Relaxed structures: NbSeBr

Films of NbSeBr with (001) faces were cut to different thicknesses. Each has the bulk's composition, and bare surfaces. Indices refer to the conventional cell of the ordered crystal (F-43m). The in-plane lattice was held at the bulk's, and all atoms relaxed.

NbSeBr (F-43m), relaxed in PBEsol (GPAW):
{"group": "F-43m", "cell": {"a": 10.302}, "sites": [["Br", "16e", 0.1205, 0.1205, 0.3795], ["Nb", "16e", 0.1475, 0.1475, 0.6475], ["Se", "16e", 0.1133, 0.1133, 0.8867]]}

The (001) surface of NbSeBr (F-43m), 5.2 Å film, relaxed in PBEsol (GPAW):
12
Lattice="7.2848 0 0 0 7.2848 0 0 0 15.8156" pbc="T T F"
Se 0 1.74 6.344
Se 0 5.545 6.344
Br 3.642 1.976 6.573
Br 3.642 5.309 6.573
Nb 1.571 3.642 7
Nb 5.714 3.642 7
Nb 0 2.072 8.816
Nb 0 5.213 8.816
Br 1.667 0 9.242
Br 5.618 0 9.242
Se 1.902 3.642 9.471
Se 5.383 3.642 9.471

The (001) surface of NbSeBr (F-43m), 10.3 Å film, relaxed in PBEsol (GPAW):
24
Lattice="7.2848 0 0 0 7.2848 0 0 0 20.9667" pbc="T T F"
Se 0 1.821 6.414
Br 3.642 1.947 6.419
Br 3.642 5.337 6.419
Se 0 5.464 6.414
Nb 1.655 3.642 7
Nb 5.63 3.642 7
Nb 0 2.224 8.945
Nb 0 5.061 8.945
Br 1.729 0 9.234
Br 5.555 0 9.234
Se 2.043 3.642 9.401
Se 5.242 3.642 9.401
Se 3.642 2.043 11.566
Se 3.642 5.242 11.566
Br 0 1.729 11.732
Br 0 5.555 11.732
Nb 2.224 0 12.021
Nb 5.061 0 12.021
Nb 3.642 1.655 13.966
Nb 3.642 5.63 13.966
Br 1.947 3.642 14.548
Br 5.337 3.642 14.548
Se 1.821 0 14.553
Se 5.464 0 14.553

The (001) surface of NbSeBr (F-43m), 15.5 Å film, relaxed in PBEsol (GPAW):
36
Lattice="7.2848 0 0 0 7.2848 0 0 0 26.1178" pbc="T T F"
Se 0 1.82 6.399
Br 3.642 1.945 6.394
Br 3.642 5.34 6.394
Se 0 5.465 6.399
Nb 1.657 3.642 6.986
Nb 5.628 3.642 6.986
Nb 0 2.239 8.93
Nb 0 5.046 8.93
Br 1.748 0 9.186
Br 5.537 0 9.186
Se 2.056 3.642 9.397
Se 5.229 3.642 9.397
Br 0 1.746 11.664
Se 3.642 2.018 11.716
Se 3.642 5.267 11.716
Br 0 5.538 11.664
Nb 2.189 0 11.925
Nb 5.096 0 11.925
Nb 3.642 1.453 14.193
Nb 3.642 5.832 14.193
Se 1.625 0 14.402
Se 5.66 0 14.402
Br 1.896 3.642 14.454
Br 5.389 3.642 14.454
Se 0 1.586 16.72
Se 0 5.698 16.72
Br 3.642 1.894 16.932
Br 3.642 5.391 16.932
Nb 1.403 3.642 17.188
Nb 5.881 3.642 17.188
Nb 0 1.986 19.132
Nb 0 5.299 19.132
Br 1.697 0 19.724
Br 5.588 0 19.724
Se 1.823 3.642 19.719
Se 5.462 3.642 19.719
